Relaxed structures: LaGaGe

In LaGaGe, every Ga atom was replaced by Al, Si or Zn. Each began in the structure of LaGaGe, and the atoms and the lattice relaxed within its symmetry.

LaGaGe (P6/mmm), relaxed in PBEsol (our DFT code):
{"group": "P6/mmm", "cell": {"a": 4.312, "c": 8.496}, "sites": [["Ga", "2d", "1/3", "2/3", 0.5], ["Ge", "2c", "1/3", "2/3", 0], ["La", "2e", 0, 0, 0.2443]]}

LaGaGe (P6/mmm), relaxed in MS2 (VASP):
{"group": "P6/mmm", "cell": {"a": 4.31, "c": 8.562}, "sites": [["Ga", "2d", "1/3", "2/3", 0.5], ["Ge", "2c", "1/3", "2/3", 0], ["La", "2e", 0, 0, 0.2437]]}

LaAlGe (P6/mmm), relaxed in r2SCAN (our DFT code):
{"group": "P6/mmm", "cell": {"a": 4.423, "c": 8.713}, "sites": [["Al", "2d", "1/3", "2/3", 0.5], ["Ge", "2c", "1/3", "2/3", 0], ["La", "2e", 0, 0, 0.2412]]}

LaAlGe (P6/mmm), relaxed in PBEsol (our DFT code):
{"group": "P6/mmm", "cell": {"a": 4.402, "c": 8.456}, "sites": [["Al", "2d", "1/3", "2/3", 0.5], ["Ge", "2c", "1/3", "2/3", 0], ["La", "2e", 0, 0, 0.2417]]}

LaAlGe (P6/mmm), relaxed in MS2 (VASP):
{"group": "P6/mmm", "cell": {"a": 4.401, "c": 8.567}, "sites": [["Al", "2d", "1/3", "2/3", 0.5], ["Ge", "2c", "1/3", "2/3", 0], ["La", "2e", 0, 0, 0.2396]]}

LaSiGe (P6/mmm), unstable to distortion according to a learned potential, relaxed in PBEsol (our DFT code):
{"group": "P6/mmm", "cell": {"a": 4.263, "c": 8.453}, "sites": [["Ge", "2c", "1/3", "2/3", 0], ["La", "2e", 0, 0, 0.2576], ["Si", "2d", "1/3", "2/3", 0.5]]}

LaSiGe (P6/mmm), unstable to distortion according to a learned potential, relaxed in MS2 (VASP):
{"group": "P6/mmm", "cell": {"a": 4.238, "c": 8.6}, "sites": [["Ge", "2c", "1/3", "2/3", 0], ["La", "2e", 0, 0, 0.2555], ["Si", "2d", "1/3", "2/3", 0.5]]}

LaZnGe (P6/mmm), relaxed in PBEsol (our DFT code):
{"group": "P6/mmm", "cell": {"a": 4.47, "c": 7.747}, "sites": [["Ge", "2c", "1/3", "2/3", 0], ["La", "2e", 0, 0, 0.2579], ["Zn", "2d", "1/3", "2/3", 0.5]]}

LaZnGe (P6/mmm), relaxed in MS2 (VASP):
{"group": "P6/mmm", "cell": {"a": 4.491, "c": 7.748}, "sites": [["Ge", "2c", "1/3", "2/3", 0], ["La", "2e", 0, 0, 0.257], ["Zn", "2d", "1/3", "2/3", 0.5]]}

LaAlGe (P6/mmm), held on the lattice of LaGaGe, relaxed in r2SCAN (our DFT code):
{"group": "P6/mmm", "cell": {"a": 4.335, "c": 8.726}, "sites": [["Al", "2d", "1/3", "2/3", 0.5], ["Ge", "2c", "1/3", "2/3", 0], ["La", "2e", 0, 0, 0.2423]]}

LaAlGe (P6/mmm), held on the lattice of LaGaGe, relaxed in PBEsol (our DFT code):
{"group": "P6/mmm", "cell": {"a": 4.312, "c": 8.496}, "sites": [["Al", "2d", "1/3", "2/3", 0.5], ["Ge", "2c", "1/3", "2/3", 0], ["La", "2e", 0, 0, 0.2424]]}

LaAlGe (P6/mmm), held on the lattice of LaGaGe, relaxed in MS2 (VASP):
{"group": "P6/mmm", "cell": {"a": 4.31, "c": 8.563}, "sites": [["Al", "2d", "1/3", "2/3", 0.5], ["Ge", "2c", "1/3", "2/3", 0], ["La", "2e", 0, 0, 0.2405]]}
